Relaxed structures: YbPt

In YbPt, every Pt atom was replaced by Zn or In. Each began in the structure of YbPt, and the atoms and the lattice relaxed within its symmetry.

YbPt (Pm-3m), relaxed in rVV10 (our DFT code):
{"group": "Pm-3m", "cell": {"a": 3.488}, "sites": [["Pt", "1b", 0.5, 0.5, 0.5], ["Yb", "1a", 0, 0, 0]]}

YbPt (Pm-3m), relaxed in MS0 (VASP):
{"group": "Pm-3m", "cell": {"a": 3.35}, "sites": [["Pt", "1b", 0.5, 0.5, 0.5], ["Yb", "1a", 0, 0, 0]]}

YbPt (Pm-3m), relaxed in TPSS (VASP):
{"group": "Pm-3m", "cell": {"a": 3.383}, "sites": [["Pt", "1b", 0.5, 0.5, 0.5], ["Yb", "1a", 0, 0, 0]]}

YbZn (Pm-3m), relaxed in PBEsol (VASP):
{"group": "Pm-3m", "cell": {"a": 3.498}, "sites": [["Yb", "1a", 0, 0, 0], ["Zn", "1b", 0.5, 0.5, 0.5]]}

YbZn (Pm-3m), relaxed in rVV10 (our DFT code):
{"group": "Pm-3m", "cell": {"a": 3.578}, "sites": [["Yb", "1a", 0, 0, 0], ["Zn", "1b", 0.5, 0.5, 0.5]]}

YbZn (Pm-3m), relaxed in MS0 (VASP):
{"group": "Pm-3m", "cell": {"a": 3.529}, "sites": [["Yb", "1a", 0, 0, 0], ["Zn", "1b", 0.5, 0.5, 0.5]]}

YbZn (Pm-3m), relaxed in TPSS (VASP):
{"group": "Pm-3m", "cell": {"a": 3.509}, "sites": [["Yb", "1a", 0, 0, 0], ["Zn", "1b", 0.5, 0.5, 0.5]]}

YbZn (Pm-3m), relaxed in HSE06 (our DFT code):
{"group": "Pm-3m", "cell": {"a": 3.687}, "sites": [["Yb", "1a", 0, 0, 0], ["Zn", "1b", 0.5, 0.5, 0.5]]}

YbIn (Pm-3m), unstable to distortion according to a learned potential, relaxed in rVV10 (our DFT code):
{"group": "Pm-3m", "cell": {"a": 3.8}, "sites": [["In", "1b", 0.5, 0.5, 0.5], ["Yb", "1a", 0, 0, 0]]}

YbIn (Pm-3m), unstable to distortion according to a learned potential, relaxed in MS0 (VASP):
{"group": "Pm-3m", "cell": {"a": 3.758}, "sites": [["In", "1b", 0.5, 0.5, 0.5], ["Yb", "1a", 0, 0, 0]]}

YbIn (Pm-3m), unstable to distortion according to a learned potential, relaxed in TPSS (VASP):
{"group": "Pm-3m", "cell": {"a": 3.774}, "sites": [["In", "1b", 0.5, 0.5, 0.5], ["Yb", "1a", 0, 0, 0]]}

YbIn (Pm-3m), unstable to distortion according to a learned potential, relaxed in HSE06 (our DFT code):
{"group": "Pm-3m", "cell": {"a": 3.857}, "sites": [["In", "1b", 0.5, 0.5, 0.5], ["Yb", "1a", 0, 0, 0]]}

YbZn (Pm-3m), held on the lattice of YbPt, relaxed in r2SCAN (our DFT code) (doubtful):
{"group": "Pm-3m", "cell": {"a": 3.44}, "sites": [["Yb", "1a", 0, 0, 0], ["Zn", "1b", 0.5, 0.5, 0.5]]}

YbZn (Pm-3m), held on the lattice of YbPt, relaxed in PBEsol (VASP):
{"group": "Pm-3m", "cell": {"a": 3.343}, "sites": [["Yb", "1a", 0, 0, 0], ["Zn", "1b", 0.5, 0.5, 0.5]]}

YbZn (Pm-3m), held on the lattice of YbPt, relaxed in rVV10 (our DFT code):
{"group": "Pm-3m", "cell": {"a": 3.488}, "sites": [["Yb", "1a", 0, 0, 0], ["Zn", "1b", 0.5, 0.5, 0.5]]}

YbZn (Pm-3m), held on the lattice of YbPt, relaxed in MS0 (VASP):
{"group": "Pm-3m", "cell": {"a": 3.35}, "sites": [["Yb", "1a", 0, 0, 0], ["Zn", "1b", 0.5, 0.5, 0.5]]}

YbZn (Pm-3m), held on the lattice of YbPt, relaxed in TPSS (VASP):
{"group": "Pm-3m", "cell": {"a": 3.383}, "sites": [["Yb", "1a", 0, 0, 0], ["Zn", "1b", 0.5, 0.5, 0.5]]}

YbZn (Pm-3m), held on the lattice of YbPt, relaxed in HSE06 (our DFT code):
{"group": "Pm-3m", "cell": {"a": 3.488}, "sites": [["Yb", "1a", 0, 0, 0], ["Zn", "1b", 0.5, 0.5, 0.5]]}
